Crystal record: Ta5Mn2 (C2/m)

This crystal was modelled from Ta5Mo2 (C2/m) by replacing Mo by Mn.

The geometry is from r2SCAN (500 eV cutoff) under symmetry constraints. Values from PBEsol and the machine-learned potential MACE-MPA-0 follow a separate relaxation.

Computing times, on virtual CPUs of a shared AMD EPYC server
Method | k-points | One run
r2SCAN | 12×12×5 | 1.7 min on 1 CPU
PBEsol | 12×12×5 | 80 s on 1 CPU
r2SCAN+rVV10 | 12×12×5 | 63 s on 1 CPU
MACE-MPA-0 | n/a | under 1 s on 1 CPU
One run is the wall time to compute the 7-atom cell from scratch, at fixed geometry with those k-points, plus any analysis of its bands, orbitals and charges, which differs between methods.

The properties listed below are for a state with no moment on Mn. The formation energy's elemental references include antiferromagnetic fcc Mn. The density of states is a broadened average over interpolated bands, and can be 20% or more from the value at the Fermi level itself.

Property | r2SCAN | PBEsol | MACE-MPA-0
Formation energy (eV/atom) | −0.017 | −0.104 | −0.113
Volume per atom (Å³) | 15.88 | 15.55 | 15.95
Bulk modulus (GPa) | 225 | 231 | 248
Density of states at E_F (states/eV per atom) | 0.52 | 0.58 | n/a
Shear modulus (GPa) | 86 | 80 | 83
Debye temperature from elasticity (K) | 316 | 304 | 311
Highest phonon at Γ (cm⁻¹) | n/a | 251 | 227

It has no band gap in r2SCAN.

At 0 K, PBEsol finds no imaginary vibration at the zone centre.

The crystal is monoclinic (C2/m). Its primitive cell in JSON:
{"lattice_angstrom": [[5.099, -1.5557, 0.007], [5.099, 1.5557, 0.007], [-1.1037, 0.0, 7.0031]], "species": ["Mn", "Mn", "Ta", "Ta", "Ta", "Ta", "Ta"], "fractional": [[0.4307, 0.4307, 0.2843], [0.5693, 0.5693, 0.7157], [0.0, 0.0, 0.0], [0.1318, 0.1318, 0.4343], [0.8682, 0.8682, 0.5657], [0.2735, 0.2735, 0.8462], [0.7265, 0.7265, 0.1538]]}